Relaxed structures: MgZnO2

Biaxial strain was applied to MgZnO2 in the (0001) plane. Positive strain is tensile. Indices refer to the conventional cell of the ordered crystal (R-3m). On the cubic axes of the simpler crystal in which Mg and Zn aren't told apart, (0001) is of the type {111}. The atoms and the rest of the lattice relaxed, so that the only stress is the imposed one.

MgZnO2 (R-3m), -1% biaxial strain in the (0001) plane, relaxed in PBEsol (GPAW):
{"group": "R-3m", "cell": {"a": 2.977, "c": 14.706}, "sites": [["Mg", "3a", 0, 0, 0], ["O", "6c", 0, 0, 0.2522], ["Zn", "3b", 0, 0, 0.5]]}

MgZnO2 (R-3m), +1% biaxial strain in the (0001) plane, relaxed in PBEsol (GPAW):
{"group": "R-3m", "cell": {"a": 3.037, "c": 14.524}, "sites": [["Mg", "3a", 0, 0, 0], ["O", "6c", 0, 0, 0.2519], ["Zn", "3b", 0, 0, 0.5]]}

MgZnO2 (R-3m), +2% biaxial strain in the (0001) plane, relaxed in PBEsol (GPAW):
{"group": "R-3m", "cell": {"a": 3.067, "c": 14.434}, "sites": [["Mg", "3a", 0, 0, 0], ["O", "6c", 0, 0, 0.2517], ["Zn", "3b", 0, 0, 0.5]]}

MgZnO2 (R-3m), +2% biaxial strain in the (0001) plane, other dimensions held, relaxed in PBEsol (GPAW):
{"group": "R-3m", "cell": {"a": 3.067, "c": 14.615}, "sites": [["Mg", "3a", 0, 0, 0], ["O", "6c", 0, 0, 0.2517], ["Zn", "3b", 0, 0, 0.5]]}
